Crystal record: ScAu8Ga2 (P-1)

The starting structure is a calculated one from the Alexandria database (agm005927048).

Method
PBEsol: plane-wave DFT (our DFT code), gave the structure
HSE06: hybrid DFT (our DFT code), at the PBEsol geometry
MACE-MPA-0: machine-learned potential, relaxed for itself

Computing times, on virtual CPUs of a shared AMD EPYC server
Method | k-points | One run
PBEsol (our DFT code) | 6×6×4 | 89 s on 1 CPU
r2SCAN (VASP) | 6×6×4 | not given
v2-sregTM (VASP) | 6×6×4 | not given
HSE06 (our DFT code) | 6×6×4 | 1.7 min on 8 CPUs
MACE-MPA-0 | n/a | under 1 s on 1 CPU
One run is the wall time to compute the 11-atom cell from scratch, at fixed geometry with those k-points, plus any analysis of its bands, orbitals and charges, which differs between methods.

HSE06 tends to make a metal's bands too wide and its moments too large, so a GGA is often nearer to measurement. The density of states is a broadened average over interpolated bands, and can be 20% or more from the value at the Fermi level itself.

Structure
The crystal is triclinic (P-1). Its primitive cell in extended XYZ format, in Å:
11
Lattice="5.0394 -0.0222 0.0261 0.9786 4.98 0.0133 0.6056 1.2549 7.415" pbc="T T T"
Sc 0 0 0
Ga 2.116 2.47 4.211
Ga 4.508 3.742 3.243
Au 0.915 2.4 1.428
Au 5.708 3.813 6.027
Au 1.901 4.762 2.752
Au 4.722 1.451 4.703
Au 3.197 5.02 5.306
Au 3.426 1.192 2.148
Au 3.126 2.509 6.807
Au 3.497 3.703 0.647

Properties
Formation energy (eV/atom): PBEsol gives −0.326, MACE-MPA-0 gives −0.287
Volume per atom (Å³): PBEsol gives 16.92, MACE-MPA-0 gives 17.91
Bulk modulus (GPa): PBEsol gives 143, MACE-MPA-0 gives 113
Density of states within 0.4 eV of E_F (states/eV per atom): PBEsol gives 0.29, HSE06 gives 0.23
Shear modulus (GPa): PBEsol gives 26, MACE-MPA-0 gives 16
Debye temperature from elasticity (K): PBEsol gives 168, MACE-MPA-0 gives 133
Highest phonon at Γ (cm⁻¹): PBEsol gives 220, MACE-MPA-0 gives 187

It has no band gap in PBEsol. It has none in HSE06 either.

Stability
At 0 K, PBEsol finds no imaginary vibration at the zone centre.